Relaxed structures: Y3Rh3In2

In Y3Rh3In2, one In atom in 8 was replaced by Ag or Sn. All runs used one cell of 32 atoms, in which the atoms and the lattice relaxed.

Y3Rh3In2 (P63/mcm), relaxed in HISS:
{"group": "P6_3/mcm", "cell": {"a": 8.112, "c": 5.899}, "sites": [["In", "4d", "1/3", "2/3", 0], ["Rh", "6g", 0, 0.3963, 0.75], ["Y", "6g", 0, 0.2703, 0.25]]}

Y3Rh3In2 (P63/mcm), relaxed in HSE06:
{"group": "P6_3/mcm", "cell": {"a": 8.135, "c": 5.901}, "sites": [["In", "4d", "1/3", "2/3", 0], ["Rh", "6g", 0, 0.3954, 0.75], ["Y", "6g", 0, 0.2709, 0.25]]}

Ag substituting for In in Y3Rh3In2 (P63/mcm), 1 in 8, relaxed in r2SCAN:
{"group": "P312", "cell": {"a": 8.178, "c": 11.672}, "sites": [["Ag", "1c", "1/3", "2/3", 0], ["In", "1d", "1/3", "2/3", 0.5], ["In", "1e", "2/3", "1/3", 0], ["In", "1f", "2/3", "1/3", 0.5], ["In", "2h", "1/3", "2/3", 0.2433], ["In", "2i", "2/3", "1/3", 0.2496], ["Rh", "6l", 0.0011, 0.3957, 0.3746], ["Rh", "6l", 0.3921, 0.003, 0.8725], ["Y", "6l", 0.0018, 0.2757, 0.123], ["Y", "6l", 0.2716, 0, 0.6256]]}

Ag substituting for In in Y3Rh3In2 (P63/mcm), 1 in 8, relaxed in PBEsol:
{"group": "P312", "cell": {"a": 8.105, "c": 11.532}, "sites": [["Ag", "1c", "1/3", "2/3", 0], ["In", "1d", "1/3", "2/3", 0.5], ["In", "1e", "2/3", "1/3", 0], ["In", "1f", "2/3", "1/3", 0.5], ["In", "2h", "1/3", "2/3", 0.2434], ["In", "2i", "2/3", "1/3", 0.2496], ["Rh", "6l", 0.0012, 0.3969, 0.3744], ["Rh", "6l", 0.3936, 0.0023, 0.8731], ["Y", "6l", 0.002, 0.2732, 0.1231], ["Y", "6l", 0.2692, 0.0001, 0.6255]]}

Ag substituting for In in Y3Rh3In2 (P63/mcm), 1 in 8, relaxed in HISS:
{"group": "P312", "cell": {"a": 8.139, "c": 11.712}, "sites": [["Ag", "1c", "1/3", "2/3", 0], ["In", "1d", "1/3", "2/3", 0.5], ["In", "1e", "2/3", "1/3", 0], ["In", "1f", "2/3", "1/3", 0.5], ["In", "2h", "1/3", "2/3", 0.244], ["In", "2i", "2/3", "1/3", 0.2499], ["Rh", "6l", 0.001, 0.3966, 0.3748], ["Rh", "6l", 0.3919, 0.0042, 0.8709], ["Y", "6l", 0.0021, 0.2765, 0.1228], ["Y", "6l", 0.2714, 0, 0.6255]]}

Ag substituting for In in Y3Rh3In2 (P63/mcm), 1 in 8, relaxed in HSE06:
{"group": "P312", "cell": {"a": 8.155, "c": 11.718}, "sites": [["Ag", "1c", "1/3", "2/3", 0], ["In", "1d", "1/3", "2/3", 0.5], ["In", "1e", "2/3", "1/3", 0], ["In", "1f", "2/3", "1/3", 0.5], ["In", "2h", "1/3", "2/3", 0.2437], ["In", "2i", "2/3", "1/3", 0.2497], ["Rh", "6l", 0.0011, 0.3961, 0.3747], ["Rh", "6l", 0.3915, 0.0038, 0.8714], ["Y", "6l", 0, 0.2714, 0.6256], ["Y", "6l", 0.002, 0.2763, 0.1228]]}

Sn substituting for In in Y3Rh3In2 (P63/mcm), 1 in 8, relaxed in r2SCAN:
{"group": "P312", "cell": {"a": 8.154, "c": 11.784}, "sites": [["In", "1d", "1/3", "2/3", 0.5], ["In", "1e", "2/3", "1/3", 0], ["In", "1f", "2/3", "1/3", 0.5], ["In", "2h", "1/3", "2/3", 0.2519], ["In", "2i", "2/3", "1/3", 0.2497], ["Rh", "6l", 0.0021, 0.3976, 0.8769], ["Rh", "6l", 0.3948, 0.0001, 0.3751], ["Sn", "1c", "1/3", "2/3", 0], ["Y", "6l", 0.2708, 0.0001, 0.1253], ["Y", "6l", 0.2712, 0.0002, 0.6253]]}

Sn substituting for In in Y3Rh3In2 (P63/mcm), 1 in 8, relaxed in PBEsol:
{"group": "P312", "cell": {"a": 8.081, "c": 11.646}, "sites": [["In", "1d", "1/3", "2/3", 0.5], ["In", "1e", "2/3", "1/3", 0], ["In", "1f", "2/3", "1/3", 0.5], ["In", "2h", "1/3", "2/3", 0.252], ["In", "2i", "2/3", "1/3", 0.2497], ["Rh", "6l", 0.002, 0.3988, 0.8768], ["Rh", "6l", 0.3962, 0.0002, 0.375], ["Sn", "1c", "1/3", "2/3", 0], ["Y", "6l", 0.2681, 0.0001, 0.1254], ["Y", "6l", 0.2685, 0.0002, 0.6252]]}

Sn substituting for In in Y3Rh3In2 (P63/mcm), 1 in 8, relaxed in HISS:
{"group": "P312", "cell": {"a": 8.088, "c": 11.852}, "sites": [["In", "1d", "1/3", "2/3", 0.5], ["In", "1e", "2/3", "1/3", 0], ["In", "1f", "2/3", "1/3", 0.5], ["In", "2h", "1/3", "2/3", 0.2518], ["In", "2i", "2/3", "1/3", 0.2492], ["Rh", "6l", 0.0029, 0.4007, 0.8776], ["Rh", "6l", 0.3968, 0.0001, 0.3752], ["Sn", "1c", "1/3", "2/3", 0], ["Y", "6l", 0, 0.2691, 0.1254], ["Y", "6l", 0.2697, 0, 0.6252]]}

Sn substituting for In in Y3Rh3In2 (P63/mcm), 1 in 8, relaxed in HSE06:
{"group": "P312", "cell": {"a": 8.117, "c": 11.841}, "sites": [["In", "1d", "1/3", "2/3", 0.5], ["In", "1e", "2/3", "1/3", 0], ["In", "1f", "2/3", "1/3", 0.5], ["In", "2h", "1/3", "2/3", 0.2518], ["In", "2i", "2/3", "1/3", 0.2494], ["Rh", "6l", 0.0026, 0.3992, 0.8776], ["Rh", "6l", 0.3956, 0.0001, 0.3754], ["Sn", "1c", "1/3", "2/3", 0], ["Y", "6l", 0, 0.2699, 0.1254], ["Y", "6l", 0.2704, 0.0001, 0.6254]]}
